Monoclinic Y3Al5N8 from first principles

This crystal was derived from Ga3Al5N8 (Cm; itself made from AlN by substitution) by replacing Ga by Y.

We optimised the atoms and lattice with plane-wave PBEsol in VASP, keeping the symmetry. We then ran the hybrid HSE06@PBE (GPAW) on the result. For comparison we relaxed it with the machine-learned potential PET-OMat-S.

Computing times, on virtual CPUs of a shared server
Method | k-points | One run
PBEsol (VASP) | 8×5×8 | not given
r2SCAN (GPAW) | 8×5×8 | 64 min on 8 CPUs
HSE06@PBE (GPAW) | 4×3×4 | 18 min on 8 CPUs
PET-OMat-S | n/a | under 1 s on 1 CPU
One run is the wall time to compute the 16-atom cell from scratch, at fixed geometry with those k-points, plus any analysis of its bands, orbitals and charges, which differs between methods.

The HSE06@PBE k-mesh misses a band edge, which was reached by a step of 0.14 eV along the PBEsol bands.

data_Y3Al5N8
_symmetry_space_group_name_H-M 'Cm'
_symmetry_Int_Tables_number 8
_cell_length_a 21.512
_cell_length_b 3.34
_cell_length_c 5.965
_cell_angle_alpha 90
_cell_angle_beta 105.3
_cell_angle_gamma 90
loop_
_atom_site_label
_atom_site_fract_x
_atom_site_fract_y
_atom_site_fract_z
N1 0.2814 0 0.5998
N2 0.9081 0 0.6144
N3 0.762 0 0.0979
N4 0.3959 0 0.0434
N5 0.5279 0 0.8299
N6 0.1645 0 0.7777
N7 0.0346 0 0.4057
N8 0.653 0 0.3476
Al1 0.3771 0 0.7169
Al2 0.7456 0 0.4252
Al3 0.2523 0 0.8963
Al4 0.0011 0 0.6721
Al5 0.1267 0 0.4653
Y1 0.8687 0 0.226
Y2 0.6367 0 0.9532
Y3 0.5044 0 0.1688

Property | Method and value
Band gap (eV) | PBEsol gives 1.79, HSE06@PBE gives 3.03
Formation energy (eV/atom) | PBEsol gives −1.383, PET-OMat-S gives −1.324
Volume per atom (Å³) | PBEsol gives 12.92, PET-OMat-S gives 13.25
Bulk modulus (GPa) | PET-OMat-S gives 143

In PBEsol the gap is indirect; the valence edge is mainly N p.

At 0 K, PET-OMat-S finds no imaginary vibration in a supercell of 32 atoms.